Relaxed structures: ZrTi3O8

One point defect at a time was put into ZrTi3O8: O vacancy (site 2 of 3); Zr-on-Ti antisite (site 1 of 2); Ti vacancy (site 2 of 2). The perfect cell has 24 atoms. Its lattice was held, and the atoms relaxed.

ZrTi3O8 (Cmmm), relaxed in r2SCAN:
{"group": "Cmmm", "cell": {"a": 6.561, "b": 6.623, "c": 6.075}, "sites": [["O", "4i", 0, 0.3056, 0], ["O", "4j", 0, 0.3146, 0.5], ["O", "8o", 0.2002, 0, 0.2346], ["Ti", "2a", 0, 0, 0], ["Ti", "4l", 0, 0.5, 0.244], ["Zr", "2d", 0, 0, 0.5]]}

A neutral Zr-on-Ti antisite (site 1 of 2) in ZrTi3O8 (Cmmm), 24-atom cell, relaxed in r2SCAN:
24
Lattice="6.5615 0 0 0 -6.6234 0 3.2807 3.3117 -6.0753" pbc="T T T"
Ti 3.281 -3.312 -6.061
Ti 6.561 0 -6.057
O 3.281 -1.332 -5.956
O 3.281 1.332 -5.956
O 5.245 0 -4.652
O 7.878 0 -4.652
O 4.603 -3.312 -4.647
Ti 6.561 -3.312 -4.644
O 8.52 -3.312 -4.647
Ti 3.281 0 -4.535
O 6.561 -4.571 -3.151
O 6.561 -2.052 -3.151
Zr 3.281 -3.312 -3.061
O 3.281 -1.232 -3.011
Zr 6.562 0 -3.047
O 3.281 1.232 -3.011
Zr 6.561 -3.312 -1.488
Ti 3.281 0 -1.48
O 2.027 -3.312 -1.427
O 4.534 -3.312 -1.427
O 1.305 0 -1.429
O 5.256 0 -1.429
O 3.281 -5.331 -0.028
O 3.281 -1.292 -0.028

A neutral Zr-on-Ti antisite (site 1 of 2) in ZrTi3O8 (Cmmm), 24-atom cell, relaxed in PBEsol:
24
Lattice="6.553 0 0 0 -6.6089 0 3.2765 3.3045 -6.0449" pbc="T T T"
Ti 3.276 -3.304 -6.032
Ti 6.553 0 -6.025
O 3.276 -1.328 -5.925
O 3.276 1.328 -5.925
O 4.597 -3.304 -4.625
Ti 6.553 -3.304 -4.622
O 8.509 -3.304 -4.625
O 5.238 0 -4.627
O 7.868 0 -4.627
Ti 3.276 0 -4.513
O 6.553 -4.563 -3.137
O 6.553 -2.046 -3.137
Zr 3.276 -3.304 -3.046
O 3.276 -1.232 -2.995
Zr 6.553 0 -3.029
O 3.276 1.232 -2.995
Zr 6.553 -3.304 -1.484
Ti 3.276 0 -1.476
O 2.023 -3.304 -1.42
O 4.53 -3.304 -1.42
O 1.305 0 -1.421
O 5.248 0 -1.421
O 3.276 -5.319 -0.029
O 3.276 -1.29 -0.029

A neutral Ti vacancy (site 2 of 2) in ZrTi3O8 (Cmmm), 24-atom cell, spin-polarized, relaxed in r2SCAN:
{"group": "Immm", "cell": {"a": 6.561, "b": 6.623, "c": 12.151}, "sites": [["O", "4g", 0, 0.1988, 0], ["O", "4h", 0, 0.1697, 0.5], ["O", "8l", 0, 0.189, 0.2466], ["O", "8m", 0.2066, 0.5, 0.1163], ["O", "8m", 0.2158, 0.5, 0.3744], ["Ti", "2d", 0, 0.5, 0], ["Ti", "4i", 0, 0, 0.1155], ["Ti", "4i", 0, 0, 0.3575], ["Zr", "4j", 0, 0.5, 0.2645]]}

A neutral Ti vacancy (site 2 of 2) in ZrTi3O8 (Cmmm), 24-atom cell, spin-polarized, relaxed in PBEsol:
{"group": "Immm", "cell": {"a": 6.553, "b": 6.609, "c": 12.09}, "sites": [["O", "4g", 0, 0.3315, 0], ["O", "4h", 0, 0.3007, 0.5], ["O", "8l", 0, 0.3112, 0.2516], ["O", "8m", 0.202, 0, 0.382], ["O", "8m", 0.2165, 0, 0.1238], ["Ti", "2c", 0, 0, 0.5], ["Ti", "4j", 0, 0.5, 0.1332], ["Ti", "4j", 0, 0.5, 0.3802], ["Zr", "4i", 0, 0, 0.2356]]}
